Relaxed structures: LaAgSb2

The amount of Bi in LaAgSb2 was varied, by putting it in place of one Sb atom (4-fold site) in cells of 32, 16 and 8 atoms. In each cell the atoms and the lattice relaxed.

Bi substituting for Sb (4-fold site) in LaAgSb2 (P4/nmm), 6.25% Bi, relaxed in PBEsol (VASP):
{"group": "I4mm", "cell": {"a": 8.771, "c": 21.321}, "sites": [["Ag", "8d", 0, 0.2507, 0.2503], ["Ag", "8d", 0, 0.2528, 0.7507], ["Bi", "2a", 0, 0, 0.6616], ["La", "2a", 0, 0, 0.3796], ["La", "2a", 0, 0, 0.8787], ["La", "4b", 0, 0.5, 0.3795], ["La", "8c", 0.2476, 0.2476, 0.1205], ["Sb", "2a", 0, 0, 0.1658], ["Sb", "4b", 0, 0.5, 0.1645], ["Sb", "8c", 0.2498, 0.2498, 0.3353], ["Sb", "8d", 0, 0.2496, 0.9996], ["Sb", "8d", 0, 0.25, 0.5002]]}

Bi substituting for Sb (4-fold site) in LaAgSb2 (P4/nmm), 12.5% Bi, relaxed in PBEsol (VASP):
{"group": "I4mm", "cell": {"a": 6.272, "c": 20.883}, "sites": [["Ag", "8c", 0.2456, 0.2456, 0.251], ["Bi", "2a", 0, 0, 0.6617], ["La", "2a", 0, 0, 0.3797], ["La", "2a", 0, 0, 0.8786], ["La", "4b", 0, 0.5, 0.1206], ["Sb", "2a", 0, 0, 0.1627], ["Sb", "4b", 0, 0.5, 0.3363], ["Sb", "8c", 0.2496, 0.2496, 0.9998]]}

Bi substituting for Sb (4-fold site) in LaAgSb2 (P4/nmm), 25% Bi, relaxed in PBEsol (VASP):
8
Lattice="4.4204 0 0 0 4.4204 0 0 0 10.6115" pbc="T T T"
Ag 0 0 0.043
Ag 2.21 2.21 0.043
Sb 2.21 0 1.824
La 0 2.21 2.746
Sb 0 0 5.298
Sb 2.21 2.21 5.298
La 2.21 0 7.846
Bi 0 2.21 8.737
